Relaxed structures: Ba2TaSnO6

In Ba2TaSnO6, one Ta atom in 4 was replaced by Nb or Bi. All runs used one cell of 40 atoms, in which the atoms and the lattice relaxed.

Ba2TaSnO6 (P4/mmm), relaxed in PBE (VASP):
{"group": "P4/mmm", "cell": {"a": 4.188, "c": 8.559}, "sites": [["Ba", "2h", 0.5, 0.5, 0.2553], ["O", "2e", 0, 0.5, 0.5], ["O", "2f", 0, 0.5, 0], ["O", "2g", 0, 0, 0.2297], ["Sn", "1b", 0, 0, 0.5], ["Ta", "1a", 0, 0, 0]]}

Nb substituting for Ta in Ba2TaSnO6 (P4/mmm), 1 in 4, relaxed in PBE (VASP):
{"group": "I4/mmm", "cell": {"a": 8.382, "c": 17.051}, "sites": [["Ba", "16m", 0.2488, 0.2488, 0.127], ["Nb", "2a", 0, 0, 0], ["O", "4e", 0, 0, 0.1148], ["O", "4e", 0, 0, 0.3847], ["O", "8g", 0, 0.5, 0.1156], ["O", "8i", 0, 0.2547, 0], ["O", "8j", 0, 0.2483, 0.5], ["O", "16n", 0, 0.2502, 0.2499], ["Sn", "4d", 0, 0.5, 0.25], ["Sn", "4e", 0, 0, 0.2507], ["Ta", "2b", 0, 0, 0.5], ["Ta", "4c", 0, 0.5, 0]]}

Bi substituting for Ta in Ba2TaSnO6 (P4/mmm), 1 in 4, relaxed in PBE (VASP):
{"group": "Fmm2", "cell": {"a": 12.039, "b": 17.135, "c": 12.037}, "sites": [["Ba", "8c", 0, 0.128, 0.7563], ["Ba", "8c", 0, 0.1332, 0.2524], ["Ba", "16e", 0.249, 0.1297, 0.0062], ["Bi", "4a", 0, 0, 0.9999], ["O", "8c", 0, 0.1136, 0.4874], ["O", "8c", 0, 0.1326, 0.0014], ["O", "8d", 0.1189, 0, 0.6157], ["O", "8d", 0.126, 0, 0.369], ["O", "8d", 0.128, 0, 0.854], ["O", "8d", 0.1479, 0, 0.1244], ["O", "16e", 0.1252, 0.2447, 0.3749], ["O", "16e", 0.1256, 0.2425, 0.6262], ["O", "16e", 0.2499, 0.1166, 0.7476], ["Sn", "8b", 0.25, 0.25, 0.2518], ["Sn", "8c", 0, 0.2462, 0.501], ["Ta", "4a", 0, 0, 0.5104], ["Ta", "8d", 0.2414, 0, 0.2576]]}
